CrWMoO9 (P2/m)

This crystal was modelled from W2MoO9 (Cmmm; itself made from WO3 by substitution) by replacing 50% of the W by Cr in an ordered pattern.

We optimised the atoms and lattice with plane-wave PBEsol in VASP, keeping the symmetry. For comparison we relaxed it with the machine-learned potential PET-MAD-S 1.6.

Computing times, on virtual CPUs of a shared server
Method | k-points | One run
PBEsol (VASP) | 5×5×9 | 3.2 min on 4 CPUs
TPSS (VASP) | 5×5×9 | 5.3 min on 6 CPUs
PET-MAD-S 1.6 | n/a | under 1 s on 1 CPU
One run is the wall time to compute the 12-atom cell from scratch, at fixed geometry with those k-points, plus any analysis of its bands, orbitals and charges, which differs between methods.

A machine-learned potential finds that this structure, once disturbed, distorts and gains at least 120 meV per atom. The density of states is a broadened average over interpolated bands, and can be 20% or more from the value at the Fermi level itself. The properties listed below are for a state with no moment on Cr.

Property | PBEsol | PET-MAD-S 1.6
Formation energy (eV/atom) | −1.804 | n/a
Volume per atom (Å³) | 14.21 | 14.17
Bulk modulus (GPa) | n/a | 170
Density of states within 0.4 eV of E_F (states/eV per atom) | 0.24 | n/a

It has no band gap in PBEsol, and the states at the Fermi level are mainly O p and Cr d.

At 0 K, PET-MAD-S 1.6 finds it unstable, with imaginary vibration at the zone centre (down to 659i cm⁻¹).

data_CrWMoO9
_symmetry_space_group_name_H-M 'P2/m'
_symmetry_Int_Tables_number 10
_cell_length_a 7.174
_cell_length_b 3.753
_cell_length_c 7.191
_cell_angle_alpha 90
_cell_angle_beta 118.27
_cell_angle_gamma 90
loop_
_atom_site_label
_atom_site_fract_x
_atom_site_fract_y
_atom_site_fract_z
O1 0.2265 0 0.4364
O2 0.2093 0 0.7893
O3 0.4336 0 0.2261
O4 0.5 0.5 0.5
O5 0.5 0.5 0
O6 0 0.5 0.5
Mo1 0 0 0.5
Cr1 0.5 0 0.5
W1 0.5 0 0